Relaxed structures: NiAgCu4

Films of NiAgCu4 with (010) faces were cut to different thicknesses. Each has the bulk's composition, and bare surfaces. Indices refer to the conventional cell of the ordered crystal (Cm). The in-plane lattice was held at the bulk's, and all atoms relaxed.

The (010) surface of NiAgCu4 (Cm), 3.7 Å film, relaxed in PBE (GPAW):
12
Lattice="5.2616 0.0099 0 -2.6042 7.8865 0 0 0 14.8456" pbc="T T F"
Ag 1.338 6.626 6.197
Cu -1.283 6.573 6.542
Cu 1.332 1.303 6.628
Cu 1.349 3.866 6.599
Cu 3.944 3.924 6.608
Ni 3.923 1.402 6.722
Ni 2.621 5.345 8.123
Cu 0.03 5.246 8.218
Cu 0.046 7.81 8.247
Cu 2.642 7.867 8.237
Cu 0.019 2.629 8.304
Ag 2.64 2.683 8.649

The (010) surface of NiAgCu4 (Cm), 5.5 Å film, relaxed in PBE (GPAW):
18
Lattice="5.2616 0.0099 0 -2.6042 7.8865 0 0 0 16.6911" pbc="T T F"
Ag 1.335 6.6 6.337
Cu 1.321 1.232 6.528
Cu 1.257 3.911 6.548
Ni 4.041 1.376 6.582
Cu -1.31 3.998 6.58
Cu -1.3 6.563 6.671
Cu -0.008 0.035 8.346
Cu 2.684 0.009 8.346
Cu -0.003 2.607 8.346
Ag 2.62 2.632 8.346
Cu 0.031 5.232 8.346
Ni 2.615 5.292 8.346
Cu -1.3 6.563 10.02
Ni 4.041 1.376 10.109
Cu 1.257 3.911 10.143
Cu -1.31 3.998 10.111
Cu 1.321 1.232 10.163
Ag 1.335 6.6 10.355

The (010) surface of NiAgCu4 (Cm), 7.4 Å film, relaxed in PBE (GPAW):
24
Lattice="5.2616 0.0099 0 -2.6042 7.8865 0 0 0 18.5367" pbc="T T F"
Ag 1.336 6.61 6.334
Cu 1.306 1.271 6.533
Ni 4.03 1.384 6.621
Cu 1.273 3.902 6.571
Cu -1.292 3.951 6.558
Cu -1.297 6.567 6.63
Cu 0.013 0.05 8.326
Cu 2.626 0.019 8.3
Cu -0.002 5.205 8.308
Ni 2.666 5.275 8.268
Cu -0.003 2.61 8.397
Ag 2.63 2.638 8.385
Cu -1.305 6.553 10.14
Cu 1.301 1.261 10.229
Cu -1.289 3.993 10.21
Cu 1.324 3.963 10.237
Ag 1.328 6.581 10.151
Ni 3.968 1.332 10.269
Cu 0.005 2.624 11.907
Ni 2.728 5.327 11.916
Cu 0.01 0.008 11.978
Cu 0.004 5.214 12.004
Cu -0.029 7.846 11.965
Ag 2.638 2.666 12.203
